Relaxed structures: Ta6Mo

The outermost plane of Ta on both faces of a (10-11) film of Ta6Mo was replaced by V, Nb or Hf. The film has 21 atoms in its cell. They relaxed, at the in-plane lattice that an earlier step gave it.

A (10-11) film of Ta6Mo, about 8 Å thick ({653} on the underlying cubic axes), relaxed in PBEsol:
21
Lattice="7.0799 0 0 -3.3504 6.2369 0 0 0 20.9171" pbc="T T F"
Ta 1.822 1.399 6.808
Ta -1.317 4.859 7.162
Ta -0.808 1.927 7.427
Mo 3.357 5.583 7.871
Ta 3.741 2.877 8.11
Ta 4.062 0.091 8.429
Ta 1.094 3.501 8.772
Ta 1.462 0.756 9.348
Ta -1.537 4.257 9.748
Ta 5.954 1.457 10.1
Mo 2.971 4.969 10.459
Ta 3.339 2.244 10.817
Ta 0.399 5.681 11.169
Ta 0.751 2.945 11.569
Ta 1.119 0.2 12.145
Ta -1.849 3.61 12.488
Ta 5.552 0.824 12.807
Mo 2.586 4.355 13.046
Ta 3.021 1.774 13.49
Ta 0.18 5.079 13.755
Ta 0.391 2.302 14.109

A (10-11) film of Ta6Mo, about 8 Å thick ({653} on the underlying cubic axes), relaxed in r2SCAN:
21
Lattice="7.0799 0 0 -3.3504 6.2369 0 0 0 20.9171" pbc="T T F"
Ta 1.868 1.425 6.756
Ta -1.328 4.868 7.113
Ta -0.803 1.898 7.381
Mo 3.345 5.572 7.83
Ta 3.75 2.887 8.09
Ta 4.061 0.088 8.392
Ta 1.083 3.489 8.747
Ta 1.465 0.759 9.324
Ta -1.534 4.26 9.734
Ta 5.956 1.449 10.09
Mo 2.971 4.969 10.459
Ta 3.337 2.251 10.827
Ta 0.397 5.678 11.183
Ta 0.748 2.941 11.593
Ta 1.13 0.212 12.17
Ta -1.848 3.613 12.525
Ta 5.543 0.814 12.827
Mo 2.597 4.365 13.087
Ta 3.016 1.803 13.536
Ta 0.191 5.07 13.804
Ta 0.345 2.276 14.161

A (10-11) film of Ta6Mo, about 8 Å thick ({653} on the underlying cubic axes), with V for the outermost Ta, spin-polarized, relaxed in PBEsol:
21
Lattice="7.0799 0 0 -3.3504 6.2369 0 0 0 20.2999" pbc="T T F"
V 1.765 1.384 6.608
Ta -1.308 4.874 6.874
Ta -0.794 1.947 7.142
Mo 3.363 5.576 7.556
Ta 3.739 2.873 7.796
Ta 4.082 0.094 8.13
Ta 1.101 3.524 8.495
Ta 1.465 0.772 9.009
Ta -1.532 4.256 9.44
Ta 5.95 1.455 9.796
Mo 2.971 4.969 10.15
Ta 3.343 2.246 10.504
Ta 0.395 5.682 10.86
Ta 0.748 2.929 11.291
Ta 1.112 0.177 11.805
Ta -1.869 3.607 12.17
Ta 5.553 0.828 12.504
Mo 2.579 4.362 12.744
Ta 3.007 1.754 13.158
Ta 0.171 5.064 13.426
V 0.448 2.317 13.691

A (10-11) film of Ta6Mo, about 8 Å thick ({653} on the underlying cubic axes), with V for the outermost Ta, spin-polarized, relaxed in r2SCAN (doubtful):
21
Lattice="7.0799 0 0 -3.3504 6.2369 0 0 0 20.2999" pbc="T T F"
V 1.82 1.36 6.433
Ta -1.219 4.801 6.849
Ta -0.812 1.929 7.121
Mo 3.376 5.563 7.508
Ta 3.739 2.899 7.769
Ta 4.109 0.093 8.108
Ta 1.096 3.543 8.479
Ta 1.473 0.777 8.935
Ta -1.516 4.25 9.436
Ta 5.962 1.444 9.805
Mo 2.971 4.969 10.15
Ta 3.33 2.257 10.495
Ta 0.379 5.688 10.864
Ta 0.74 2.924 11.365
Ta 1.117 0.158 11.821
Ta -1.896 3.608 12.192
Ta 5.554 0.802 12.531
Mo 2.566 4.375 12.792
Ta 3.025 1.772 13.179
Ta 0.082 5.136 13.451
V 0.393 2.34 13.867

A (10-11) film of Ta6Mo, about 8 Å thick ({653} on the underlying cubic axes), with Nb for the outermost Ta, relaxed in PBEsol:
21
Lattice="7.0799 0 0 -3.3504 6.2369 0 0 0 20.2999" pbc="T T F"
Nb 1.794 1.401 6.482
Ta -1.327 4.868 6.851
Ta -0.805 1.943 7.127
Mo 3.351 5.58 7.564
Ta 3.732 2.865 7.802
Ta 4.063 0.084 8.131
Ta 1.094 3.51 8.485
Ta 1.462 0.762 9.026
Ta -1.538 4.259 9.436
Ta 5.955 1.461 9.792
Mo 2.971 4.969 10.15
Ta 3.338 2.24 10.508
Ta 0.401 5.679 10.864
Ta 0.751 2.939 11.274
Ta 1.119 0.191 11.815
Ta -1.85 3.617 12.169
Ta 5.561 0.835 12.498
Mo 2.591 4.358 12.736
Ta 3.018 1.757 13.173
Ta 0.189 5.07 13.449
Nb 0.419 2.3 13.818

A (10-11) film of Ta6Mo, about 8 Å thick ({653} on the underlying cubic axes), with Nb for the outermost Ta, relaxed in r2SCAN:
21
Lattice="7.0799 0 0 -3.3504 6.2369 0 0 0 20.2999" pbc="T T F"
Nb 1.83 1.444 6.422
Ta -1.337 4.883 6.807
Ta -0.801 1.922 7.081
Mo 3.343 5.572 7.52
Ta 3.74 2.875 7.782
Ta 4.065 0.082 8.096
Ta 1.085 3.504 8.465
Ta 1.466 0.768 9
Ta -1.538 4.264 9.423
Ta 5.958 1.453 9.781
Mo 2.971 4.969 10.15
Ta 3.335 2.248 10.519
Ta 0.4 5.674 10.877
Ta 0.747 2.933 11.3
Ta 1.128 0.197 11.835
Ta -1.852 3.619 12.204
Ta 5.553 0.826 12.518
Mo 2.599 4.366 12.78
Ta 3.014 1.779 13.219
Ta 0.2 5.055 13.493
Nb 0.383 2.257 13.878

A (10-11) film of Ta6Mo, about 8 Å thick ({653} on the underlying cubic axes), with Hf for the outermost Ta, relaxed in PBEsol:
21
Lattice="7.0799 0 0 -3.3504 6.2369 0 0 0 20.2999" pbc="T T F"
Hf 1.831 1.477 6.303
Ta -1.255 4.83 6.895
Ta -0.846 1.926 7.13
Mo 3.383 5.586 7.546
Ta 3.75 2.901 7.825
Ta 4.071 0.11 8.111
Ta 1.094 3.513 8.456
Ta 1.458 0.767 8.991
Ta -1.524 4.258 9.453
Ta 5.962 1.454 9.8
Mo 2.971 4.969 10.15
Ta 3.331 2.246 10.5
Ta 0.387 5.68 10.847
Ta 0.755 2.934 11.309
Ta 1.119 0.188 11.844
Ta -1.858 3.591 12.189
Ta 5.543 0.8 12.475
Mo 2.559 4.352 12.754
Ta 3.059 1.775 13.17
Ta 0.117 5.108 13.405
Hf 0.382 2.224 13.997

A (10-11) film of Ta6Mo, about 8 Å thick ({653} on the underlying cubic axes), with Hf for the outermost Ta, relaxed in r2SCAN:
21
Lattice="7.0799 0 0 -3.3504 6.2369 0 0 0 20.2999" pbc="T T F"
Hf 1.858 1.514 6.248
Ta -1.244 4.836 6.854
Ta -0.843 1.899 7.084
Mo 3.383 5.574 7.495
Ta 3.758 2.91 7.804
Ta 4.076 0.112 8.08
Ta 1.091 3.512 8.428
Ta 1.46 0.768 8.962
Ta -1.521 4.261 9.44
Ta 5.964 1.445 9.79
Mo 2.971 4.969 10.15
Ta 3.329 2.256 10.51
Ta 0.384 5.677 10.86
Ta 0.753 2.932 11.338
Ta 1.122 0.189 11.872
Ta -1.863 3.589 12.22
Ta 5.534 0.791 12.496
Mo 2.56 4.363 12.805
Ta 3.056 1.802 13.216
Ta 0.107 5.102 13.446
Hf 0.355 2.186 14.052
